Relaxed structures: Pb2Cd2S3Te

One point defect at a time was put into Pb2Cd2S3Te: S vacancy (site 2 of 3); Cd-on-Pb antisite (next to 5 S and 1 Te); F interstitial. The perfect cell has 32 atoms. Its lattice was held, and the atoms relaxed.

Pb2Cd2S3Te (P1), relaxed in r2SCAN:
32
Lattice="-6.8051 -6.166 -0.0554 -5.6191 2.0553 -7.3916 7.9911 -2.0553 -7.2809" pbc="T T T"
Te 0.237 -2.056 -13.917
Cd -1.313 -4.111 -12.468
S -3.01 -6.165 -11.917
S -3.01 -2.054 -11.917
Pb -5.048 -4.109 -10.984
Pb 1.757 -2.054 -10.928
S -0.196 -4.111 -10.051
S -0.196 0 -10.051
Cd -8.771 -4.111 -9.384
Cd -1.966 -6.166 -9.329
Cd -1.966 -2.056 -9.329
S -3.703 -4.111 -8.578
S -3.703 -0.001 -8.578
S 3.102 -2.056 -8.523
Pb -12.193 -4.111 -7.456
Pb -5.387 -6.167 -7.401
Pb -5.387 -2.056 -7.401
Pb 1.418 -4.111 -7.345
Te -0.949 -6.167 -6.581
Te -7.754 -4.111 -6.636
Te -0.949 -2.056 -6.581
Cd -2.499 -4.111 -5.131
Cd 4.306 -2.055 -5.076
Cd -2.499 0 -5.131
S -4.196 -6.165 -4.581
S -4.196 -2.054 -4.581
Pb -6.234 -4.109 -3.647
Pb 0.571 -2.054 -3.592
S -1.382 -4.111 -2.715
S -1.382 0 -2.715
Cd -3.152 -2.056 -1.992
S -4.889 -4.111 -1.242

Pb2Cd2S3Te (P1), relaxed in PBEsol:
32
Lattice="-6.7096 -6.1123 -0.0353 -5.5196 2.0374 -7.2546 7.8997 -2.0374 -7.1841" pbc="T T T"
Te 0.277 -2.038 -13.683
Cd -1.278 -4.075 -12.29
S -2.939 -6.111 -11.71
S -2.939 -2.036 -11.71
Pb -4.953 -4.074 -10.794
Pb 1.757 -2.036 -10.759
S -0.162 -4.075 -9.877
S -0.162 0 -9.877
Cd -1.918 -6.113 -9.181
Cd -8.627 -4.075 -9.216
Cd -1.918 -2.038 -9.181
S -3.599 -4.075 -8.385
S 3.111 -2.038 -8.35
S -3.599 0 -8.385
Pb -5.292 -6.113 -7.279
Pb -12.001 -4.075 -7.314
Pb -5.292 -2.038 -7.279
Pb 1.418 -4.075 -7.243
Te -0.913 -6.113 -6.464
Te -7.623 -4.076 -6.499
Te -0.913 -2.038 -6.464
Cd -2.468 -4.075 -5.07
Cd -2.468 0 -5.07
Cd 4.241 -2.037 -5.035
S -4.129 -6.111 -4.49
S -4.129 -2.036 -4.49
Pb -6.143 -4.074 -3.575
Pb 0.567 -2.036 -3.539
S -1.352 -4.075 -2.658
S -1.352 0 -2.658
Cd -3.108 -2.038 -1.961
S -4.789 -4.075 -1.166

Pb2Cd2S3Te (P1), relaxed in r2SCAN+rVV10:
32
Lattice="-6.7751 -6.1496 -0.0299 -5.5676 2.0499 -7.2722 7.9826 -2.0499 -7.2125" pbc="T T T"
Te 0.299 -2.05 -13.719
Cd -1.295 -4.1 -12.349
S -2.957 -6.149 -11.736
S -2.957 -2.049 -11.736
Pb -4.991 -4.099 -10.815
Pb 1.785 -2.049 -10.785
S -0.148 -4.1 -9.918
S -0.148 0 -9.918
Cd -1.921 -6.15 -9.204
Cd -8.696 -4.1 -9.234
Cd -1.921 -2.05 -9.204
S -3.631 -4.1 -8.393
S 3.144 -2.05 -8.363
S -3.631 0 -8.393
Pb -5.347 -6.15 -7.303
Pb -12.122 -4.1 -7.333
Pb 1.428 -4.1 -7.273
Pb -5.347 -2.05 -7.303
Te -0.908 -6.15 -6.477
Te -7.683 -4.1 -6.507
Te -0.908 -2.05 -6.477
Cd -2.502 -4.1 -5.106
Cd 4.273 -2.05 -5.076
Cd -2.502 0 -5.106
S -4.164 -6.149 -4.494
S -4.164 -2.049 -4.494
Pb -6.198 -4.099 -3.572
Pb 0.577 -2.049 -3.542
S -1.356 -4.1 -2.675
S -1.356 0 -2.675
Cd -3.128 -2.05 -1.962
S -4.838 -4.1 -1.151

A neutral S vacancy (site 2 of 3) in Pb2Cd2S3Te (P1), 32-atom cell, relaxed in r2SCAN:
31
Lattice="-6.8051 -6.166 -0.0554 -5.6191 2.0553 -7.3916 7.9911 -2.0553 -7.2809" pbc="T T T"
Te -0.017 -2.121 -13.969
Cd -1.338 -4.121 -12.423
S -2.972 -6.083 -11.837
S -3.047 -2.052 -11.719
Pb -5.002 -4.109 -10.987
Pb 1.761 -2.056 -11.023
S -0.094 -4.109 -10.007
S -0.129 -0.077 -10.02
Cd -8.646 -4.264 -9.388
Cd -2.031 -6.158 -9.334
Cd -1.989 -2.032 -9.251
S 3.072 -2.082 -8.641
S -3.754 -4.067 -8.525
S -3.723 0.019 -8.496
Pb 1.433 -4.286 -7.56
Pb -5.409 -6.191 -7.406
Pb -5.455 -2.008 -7.43
Te -1 -6.16 -6.595
Te -7.745 -4.133 -6.64
Te -0.869 -2.127 -6.557
Cd -2.525 -0.01 -5.287
Cd -2.528 -4.122 -5.121
Cd 4.3 -2.09 -5.05
S -4.153 -2.027 -4.592
S -4.16 -6.237 -4.469
Pb 0.636 -2.1 -3.595
Pb -6.177 -4.11 -3.375
S -1.521 -4.079 -2.657
S -1.327 0.092 -2.723
Cd -3.058 -1.881 -2.112
Pb -6.598 -5.932 -0.375

A neutral S vacancy (site 2 of 3) in Pb2Cd2S3Te (P1), 32-atom cell, relaxed in PBEsol:
31
Lattice="-6.7096 -6.1123 -0.0353 -5.5196 2.0374 -7.2546 7.8997 -2.0374 -7.1841" pbc="T T T"
Te 0.119 -2.08 -13.737
Cd -1.292 -4.069 -12.236
S -2.946 -6.047 -11.704
S -2.991 -2.023 -11.607
Pb -4.947 -4.078 -10.803
Pb 1.746 -2.033 -10.828
S -0.097 -4.068 -9.842
S -0.127 -0.062 -9.848
Cd -1.96 -6.102 -9.22
Cd -8.541 -4.189 -9.166
Cd -1.926 -2.036 -9.124
S -3.618 -4.04 -8.369
S 3.084 -2.065 -8.441
S -3.594 0.002 -8.257
Pb 1.486 -4.236 -7.356
Pb -5.352 -2.018 -7.299
Pb -5.281 -6.133 -7.247
Te -0.965 -6.111 -6.48
Te -7.577 -4.093 -6.432
Te -0.791 -2.126 -6.433
Cd -2.549 -0.024 -5.298
Cd -2.496 -4.09 -5.062
Cd 4.237 -2.063 -5.002
S -4.108 -2.029 -4.521
S -4.123 -6.161 -4.398
Pb 0.596 -2.063 -3.518
Pb -6.067 -4.067 -3.331
S -1.309 0.088 -2.698
S -1.493 -4.051 -2.607
Cd -3.019 -1.864 -2.072
Pb -6.486 -5.904 -0.3

A neutral S vacancy (site 2 of 3) in Pb2Cd2S3Te (P1), 32-atom cell, relaxed in r2SCAN+rVV10:
31
Lattice="-6.7751 -6.1496 -0.0299 -5.5676 2.0499 -7.2722 7.9826 -2.0499 -7.2125" pbc="T T T"
Te 0.052 -2.115 -13.794
Cd -1.308 -4.111 -12.265
S -2.953 -6.082 -11.704
S -3.019 -2.046 -11.598
Pb 1.773 -2.043 -10.876
Pb -4.968 -4.097 -10.812
S -0.077 -4.097 -9.87
S -0.111 -0.074 -9.888
Cd -1.964 -6.139 -9.221
Cd -8.595 -4.231 -9.21
Cd -1.93 -2.044 -9.124
S 3.102 -2.056 -8.496
S -3.663 -4.054 -8.349
S -3.623 -0.003 -8.28
Pb 1.507 -4.268 -7.394
Pb -5.347 -6.17 -7.274
Pb -5.419 -2.012 -7.325
Te -0.941 -6.152 -6.486
Te -7.664 -4.112 -6.48
Te -0.789 -2.134 -6.438
Cd -2.566 -0.013 -5.323
Cd -2.53 -4.114 -5.104
Cd 4.274 -2.082 -5.034
S -4.129 -2.029 -4.526
S -4.143 -6.209 -4.405
Pb 0.62 -2.086 -3.528
Pb -6.133 -4.098 -3.314
S -1.305 0.092 -2.704
S -1.484 -4.076 -2.634
Cd -3.035 -1.863 -2.094
Pb -6.548 -5.928 -0.307

A neutral Cd-on-Pb antisite (next to 5 S and 1 Te) in Pb2Cd2S3Te (P1), 32-atom cell, relaxed in r2SCAN:
32
Lattice="-6.8051 -6.166 -0.0554 -5.6191 2.0553 -7.3916 7.9911 -2.0553 -7.2809" pbc="T T T"
Te 0.13 -2.071 -13.945
Cd -1.323 -4.087 -12.391
S -2.963 -6.136 -11.909
S -3.029 -2.072 -11.829
Pb -5.025 -4.082 -10.977
Pb 1.746 -2.072 -10.953
S -0.083 -4.154 -10.021
S -0.231 0.002 -10.035
Cd -8.772 -4.1 -9.437
Cd -1.966 -6.176 -9.343
Cd -1.946 -2.024 -9.294
S -3.675 -4.046 -8.558
S 3.121 -2.066 -8.59
S -3.625 0.1 -8.492
Pb -5.352 -6.178 -7.384
Pb 1.408 -4.132 -7.408
Pb -5.363 -2.036 -7.378
Te -0.97 -6.121 -6.581
Te -0.867 -2.065 -6.553
Te -7.532 -4.108 -6.31
Cd -2.544 -4.114 -5.122
Cd 4.298 -2.05 -5.071
Cd -2.543 -0.019 -5.147
S -4.247 -6.229 -4.656
S -4.193 -2.048 -4.633
Cd -6.42 -4.148 -3.621
Pb 0.625 -2.003 -3.578
S -1.434 -4.164 -2.693
S -1.333 0.018 -2.716
Cd -3.21 -2.105 -2.039
S -4.957 -4.187 -1.52
Pb -6.646 -6.148 -0.18

A neutral Cd-on-Pb antisite (next to 5 S and 1 Te) in Pb2Cd2S3Te (P1), 32-atom cell, relaxed in PBEsol:
32
Lattice="-6.7096 -6.1123 -0.0353 -5.5196 2.0374 -7.2546 7.8997 -2.0374 -7.1841" pbc="T T T"
Te 0.186 -2.04 -13.713
Cd -1.279 -4.057 -12.206
S -2.939 -6.085 -11.736
S -2.948 -2.046 -11.645
Pb -4.936 -4.059 -10.79
Pb 1.745 -2.058 -10.783
S -0.066 -4.138 -9.861
S -0.198 0.012 -9.854
Cd -1.904 -6.121 -9.201
Cd -8.605 -4.062 -9.208
Cd -1.886 -2.031 -9.136
S -3.571 -4.034 -8.367
S 3.122 -2.026 -8.409
S -3.532 0.058 -8.283
Pb -12.065 -4.056 -7.388
Pb -5.259 -6.119 -7.266
Pb 1.452 -4.102 -7.263
Pb -5.289 -2.016 -7.278
Te -0.916 -6.072 -6.459
Te -0.827 -2.069 -6.427
Te -7.462 -4.075 -6.219
Cd -2.519 -4.075 -5.058
Cd -2.532 -0.026 -5.129
Cd 4.231 -2.013 -5.016
S -4.168 -6.132 -4.536
S -4.148 -2.029 -4.536
Cd -6.293 -4.134 -3.556
Pb 0.607 -1.994 -3.509
S -1.325 0.024 -2.7
S -1.373 -4.094 -2.643
Cd -3.147 -2.061 -2.017
S -4.847 -4.142 -1.46

A neutral Cd-on-Pb antisite (next to 5 S and 1 Te) in Pb2Cd2S3Te (P1), 32-atom cell, relaxed in r2SCAN+rVV10:
32
Lattice="-6.7751 -6.1496 -0.0299 -5.5676 2.0499 -7.2722 7.9826 -2.0499 -7.2125" pbc="T T T"
Te 0.202 -2.057 -13.755
Cd -1.287 -4.083 -12.262
S -2.94 -6.122 -11.756
S -2.965 -2.057 -11.666
Pb -4.973 -4.081 -10.81
Pb 1.772 -2.07 -10.811
S -0.045 -4.158 -9.899
S -0.188 0.013 -9.893
Cd -1.907 -6.163 -9.226
Cd -8.679 -4.084 -9.222
Cd -1.891 -2.039 -9.159
S -3.604 -4.053 -8.381
S 3.148 -2.049 -8.43
S -3.559 0.071 -8.287
Pb -5.312 -6.156 -7.283
Pb 1.453 -4.129 -7.307
Pb -5.344 -2.03 -7.298
Te -0.929 -6.116 -6.472
Te -0.825 -2.073 -6.436
Te -7.513 -4.095 -6.238
Cd -2.562 -0.021 -5.169
Cd -2.548 -4.102 -5.091
Cd 4.264 -2.031 -5.047
S -4.223 -6.168 -4.535
S -4.188 -2.053 -4.537
Cd -6.328 -4.155 -3.566
Pb 0.621 -2.004 -3.515
S -1.386 -4.131 -2.66
S -1.324 0.026 -2.714
Cd -3.168 -2.076 -2.019
S -4.901 -4.168 -1.43
Pb -6.618 -6.129 -0.144

A neutral F interstitial in Pb2Cd2S3Te (P1), 32-atom cell, relaxed in r2SCAN:
33
Lattice="-6.8051 -6.166 -0.0554 -5.6191 2.0553 -7.3916 7.9911 -2.0553 -7.2809" pbc="T T T"
Te -0.041 -2.045 -14.011
Cd -1.445 -4.203 -12.532
S -3.23 -6.258 -12.1
S -3.293 -2.437 -11.831
Pb 1.589 -2.054 -11.076
Pb -5.173 -4.187 -10.947
S -0.409 -4.165 -10.113
S -0.507 -0.148 -10.077
Cd -1.989 -6.189 -9.41
Cd -8.848 -4.123 -9.319
Cd -2.062 -2.169 -9.347
S 3.034 -1.933 -8.839
S -3.832 -4.069 -8.525
S -3.841 0.027 -8.522
Pb -5.545 -2.043 -7.526
Pb 1.477 -4.03 -7.172
Pb 1.531 -0.129 -7.166
Te -1.049 -6.057 -6.606
Te -7.795 -4.129 -6.62
Te -1.063 -2.001 -6.577
F 2.353 -2.064 -5.983
Cd -2.669 0.012 -5.209
Cd -2.57 -4.015 -5.123
Cd 4.38 -1.939 -5.095
S -4.325 -2.021 -4.578
S -4.25 -5.87 -4.373
Pb 0.6 -2.068 -3.661
Pb -6.282 -4.079 -3.603
S -1.437 -0.006 -2.834
S -1.387 -4.035 -2.705
Cd -3.224 -1.992 -2.11
S -5.003 -4.129 -1.144
Pb -6.756 -6.164 -0.15

A neutral F interstitial in Pb2Cd2S3Te (P1), 32-atom cell, relaxed in PBEsol:
33
Lattice="-6.7096 -6.1123 -0.0353 -5.5196 2.0374 -7.2546 7.8997 -2.0374 -7.1841" pbc="T T T"
Te 0.03 -2.028 -13.772
Cd -1.384 -4.156 -12.324
S -3.129 -6.175 -11.835
S -3.163 -2.381 -11.598
Pb 1.577 -2.048 -10.895
Pb -5.076 -4.135 -10.772
S -0.322 -4.103 -9.897
S -0.418 -0.114 -9.862
Cd -1.965 -6.134 -9.276
Cd -2.023 -2.122 -9.189
Cd -8.681 -4.055 -9.141
S 3.037 -1.987 -8.67
S -3.73 -4.076 -8.347
S -3.724 0.029 -8.338
Pb -5.433 -2.02 -7.367
Pb 1.44 -3.987 -7.146
Pb 1.479 -0.111 -7.123
Te -1.016 -6.024 -6.503
Te -7.651 -4.099 -6.462
Te -1.051 -1.995 -6.458
F 2.28 -2.047 -5.878
Cd -2.646 0.013 -5.151
Cd -2.549 -3.997 -5.073
Cd 4.317 -1.932 -5.01
S -4.283 -2.005 -4.534
S -4.182 -5.843 -4.297
Pb 0.617 -2.043 -3.63
Pb -6.197 -4.049 -3.528
S -1.412 -0.009 -2.768
S -1.383 -4.007 -2.668
Cd -3.176 -2.006 -2.085
S -4.886 -4.08 -1.076
Pb -6.67 -6.11 -0.151

A neutral F interstitial in Pb2Cd2S3Te (P1), 32-atom cell, relaxed in r2SCAN+rVV10:
33
Lattice="-6.7751 -6.1496 -0.0299 -5.5676 2.0499 -7.2722 7.9826 -2.0499 -7.2125" pbc="T T T"
Te 0.017 -2.038 -13.817
Cd -1.406 -4.185 -12.386
S -3.144 -6.213 -11.868
S -3.214 -2.407 -11.623
Pb 1.599 -2.063 -10.929
Pb -5.112 -4.167 -10.786
S -0.323 -4.127 -9.949
S -0.431 -0.13 -9.907
Cd -1.964 -6.178 -9.311
Cd -8.752 -4.085 -9.157
Cd -2.023 -2.149 -9.207
S 3.059 -1.99 -8.708
S -3.773 -4.077 -8.348
S -3.758 0.035 -8.333
Pb -5.494 -2.028 -7.394
Pb 1.471 -4.007 -7.143
Pb 1.511 -0.123 -7.128
Te -1.022 -6.063 -6.524
Te -7.701 -4.123 -6.473
Te -1.03 -2.011 -6.466
F 2.318 -2.061 -5.896
Cd -2.673 0.015 -5.201
Cd -2.577 -4.019 -5.107
Cd 4.35 -1.936 -5.041
S -4.31 -2.014 -4.532
S -4.226 -5.865 -4.301
Pb 0.641 -2.063 -3.636
Pb -6.248 -4.069 -3.525
S -1.411 -0.002 -2.789
S -1.383 -4.027 -2.682
Cd -3.182 -1.999 -2.098
S -4.952 -4.128 -1.054
Pb -6.743 -6.147 -0.151
